Crystal record: Ag3Ti5 (Amm2)

This crystal was modelled from Ag3Al5 (Amm2; itself made from Al by substitution) by replacing Al by Ti.

How was it computed?
We optimised the atoms and lattice with plane-wave PBEsol in GPAW, keeping the symmetry.

Computing times, on virtual CPUs of a shared server
Method | k-points | Work | Runs | Total CPU time
PBEsol (GPAW) | 13×6×6 | 6 cells of 8 atoms, relaxed | 50 | 5.8 h
This crystal was computed as one of a series. A total includes any relaxation, mostly from another method's geometry, and further runs for band edges, spin states, other properties or references, whose cells and meshes can differ.

The cell's proportions changed by 36% as it relaxed. In a related crystal, the density of states at E_F still moved on a denser k-mesh. The density of states is a broadened average over interpolated bands, and can be 20% or more from the value at the Fermi level itself.

What does the calculation predict?
Property | PBEsol
Formation energy (eV/atom) | −0.007
Volume per atom (Å³) | 16.44
Density of states at E_F (states/eV per atom) | 1.04

It has no band gap in PBEsol, and the states at the Fermi level are mainly Ti d. The machine-learned potential PET-OMat-S has no result, as it relaxes the crystal to another structure. The force field EAM has no result, as it relaxes the crystal to another structure.

Where are the atoms?
{"space_group": "Amm2 (No. 38)", "abc_angstrom": [3.104, 6.656, 12.73], "angles": [90, 90, 90], "sites": [["Ti", "4e", 0.5, 0.2452, 0.1244], ["Ti", "2a", 0, 0, 0.7442], ["Ti", "2a", 0, 0, 0.5092], ["Ti", "2a", 0, 0, 0.2505], ["Ag", "2a", 0, 0, 0.0003], ["Ag", "4e", 0.5, 0.2464, 0.3735]]}